Relaxed structures: CsRbTe

In CsRbTe, every Te atom was replaced by O, S or Se. Each began in the structure of CsRbTe, and the atoms and the lattice relaxed within its symmetry.

CsRbTe (F-43m), relaxed in PBEsol (VASP):
{"group": "F-43m", "cell": {"a": 8.636}, "sites": [["Cs", "4a", 0, 0, 0], ["Rb", "4b", 0, 0, 0.5], ["Te", "4c", 0.25, 0.25, 0.25]]}

CsRbTe (F-43m), relaxed in LDA (Quantum ESPRESSO):
{"group": "F-43m", "cell": {"a": 8.457}, "sites": [["Cs", "4a", 0, 0, 0], ["Rb", "4b", 0, 0, 0.5], ["Te", "4c", 0.25, 0.25, 0.25]]}

CsRbTe (F-43m), relaxed in MS1 (VASP):
{"group": "F-43m", "cell": {"a": 8.85}, "sites": [["Cs", "4a", 0, 0, 0], ["Rb", "4b", 0, 0, 0.5], ["Te", "4c", 0.25, 0.25, 0.25]]}

CsRbTe (F-43m), relaxed in MS2 (GPAW):
{"group": "F-43m", "cell": {"a": 8.76}, "sites": [["Cs", "4a", 0, 0, 0], ["Rb", "4b", 0, 0, 0.5], ["Te", "4c", 0.25, 0.25, 0.25]]}

CsRbO (F-43m), unstable to distortion according to a learned potential, relaxed in r2SCAN (VASP):
{"group": "F-43m", "cell": {"a": 6.984}, "sites": [["Cs", "4a", 0, 0, 0], ["O", "4c", 0.25, 0.25, 0.25], ["Rb", "4b", 0, 0, 0.5]]}

CsRbO (F-43m), unstable to distortion according to a learned potential, relaxed in LDA (Quantum ESPRESSO):
{"group": "F-43m", "cell": {"a": 6.724}, "sites": [["Cs", "4a", 0, 0, 0], ["O", "4c", 0.25, 0.25, 0.25], ["Rb", "4b", 0, 0, 0.5]]}

CsRbO (F-43m), unstable to distortion according to a learned potential, relaxed in MS1 (VASP):
{"group": "F-43m", "cell": {"a": 7.056}, "sites": [["Cs", "4a", 0, 0, 0], ["O", "4c", 0.25, 0.25, 0.25], ["Rb", "4b", 0, 0, 0.5]]}

CsRbO (F-43m), unstable to distortion according to a learned potential, relaxed in MS2 (GPAW):
{"group": "F-43m", "cell": {"a": 6.97}, "sites": [["Cs", "4a", 0, 0, 0], ["O", "4c", 0.25, 0.25, 0.25], ["Rb", "4b", 0, 0, 0.5]]}

CsRbS (F-43m), relaxed in PBEsol (VASP):
{"group": "F-43m", "cell": {"a": 7.868}, "sites": [["Cs", "4a", 0, 0, 0], ["Rb", "4b", 0, 0, 0.5], ["S", "4c", 0.25, 0.25, 0.25]]}

CsRbS (F-43m), relaxed in LDA (Quantum ESPRESSO):
{"group": "F-43m", "cell": {"a": 7.705}, "sites": [["Cs", "4a", 0, 0, 0], ["Rb", "4b", 0, 0, 0.5], ["S", "4c", 0.25, 0.25, 0.25]]}

CsRbS (F-43m), relaxed in MS1 (VASP):
{"group": "F-43m", "cell": {"a": 8.05}, "sites": [["Cs", "4a", 0, 0, 0], ["Rb", "4b", 0, 0, 0.5], ["S", "4c", 0.25, 0.25, 0.25]]}

CsRbS (F-43m), relaxed in MS2 (GPAW):
{"group": "F-43m", "cell": {"a": 7.969}, "sites": [["Cs", "4a", 0, 0, 0], ["Rb", "4b", 0, 0, 0.5], ["S", "4c", 0.25, 0.25, 0.25]]}

CsRbS (F-43m), relaxed in HSE06 (VASP):
{"group": "F-43m", "cell": {"a": 7.993}, "sites": [["Cs", "4a", 0, 0, 0], ["Rb", "4b", 0, 0, 0.5], ["S", "4c", 0.25, 0.25, 0.25]]}

CsRbSe (F-43m), relaxed in PBEsol (VASP):
{"group": "F-43m", "cell": {"a": 8.148}, "sites": [["Cs", "4a", 0, 0, 0], ["Rb", "4b", 0, 0, 0.5], ["Se", "4c", 0.25, 0.25, 0.25]]}

CsRbSe (F-43m), relaxed in LDA (Quantum ESPRESSO):
{"group": "F-43m", "cell": {"a": 7.968}, "sites": [["Cs", "4a", 0, 0, 0], ["Rb", "4b", 0, 0, 0.5], ["Se", "4c", 0.25, 0.25, 0.25]]}

CsRbSe (F-43m), relaxed in MS1 (VASP):
{"group": "F-43m", "cell": {"a": 8.338}, "sites": [["Cs", "4a", 0, 0, 0], ["Rb", "4b", 0, 0, 0.5], ["Se", "4c", 0.25, 0.25, 0.25]]}

CsRbSe (F-43m), relaxed in MS2 (GPAW):
{"group": "F-43m", "cell": {"a": 8.253}, "sites": [["Cs", "4a", 0, 0, 0], ["Rb", "4b", 0, 0, 0.5], ["Se", "4c", 0.25, 0.25, 0.25]]}

CsRbSe (F-43m), held on the lattice of CsRbTe, relaxed in r2SCAN (VASP):
{"group": "F-43m", "cell": {"a": 8.784}, "sites": [["Cs", "4a", 0, 0, 0], ["Rb", "4b", 0, 0, 0.5], ["Se", "4c", 0.25, 0.25, 0.25]]}

CsRbSe (F-43m), held on the lattice of CsRbTe, relaxed in PBEsol (VASP):
{"group": "F-43m", "cell": {"a": 8.636}, "sites": [["Cs", "4a", 0, 0, 0], ["Rb", "4b", 0, 0, 0.5], ["Se", "4c", 0.25, 0.25, 0.25]]}

CsRbSe (F-43m), held on the lattice of CsRbTe, relaxed in LDA (Quantum ESPRESSO):
{"group": "F-43m", "cell": {"a": 8.457}, "sites": [["Cs", "4a", 0, 0, 0], ["Rb", "4b", 0, 0, 0.5], ["Se", "4c", 0.25, 0.25, 0.25]]}

CsRbSe (F-43m), held on the lattice of CsRbTe, relaxed in MS1 (VASP):
{"group": "F-43m", "cell": {"a": 8.85}, "sites": [["Cs", "4a", 0, 0, 0], ["Rb", "4b", 0, 0, 0.5], ["Se", "4c", 0.25, 0.25, 0.25]]}

CsRbSe (F-43m), held on the lattice of CsRbTe, relaxed in MS2 (GPAW):
{"group": "F-43m", "cell": {"a": 8.76}, "sites": [["Cs", "4a", 0, 0, 0], ["Rb", "4b", 0, 0, 0.5], ["Se", "4c", 0.25, 0.25, 0.25]]}

CsRbSe (F-43m), held on the lattice of CsRbTe, relaxed in HSE06 (VASP):
{"group": "F-43m", "cell": {"a": 8.775}, "sites": [["Cs", "4a", 0, 0, 0], ["Rb", "4b", 0, 0, 0.5], ["Se", "4c", 0.25, 0.25, 0.25]]}
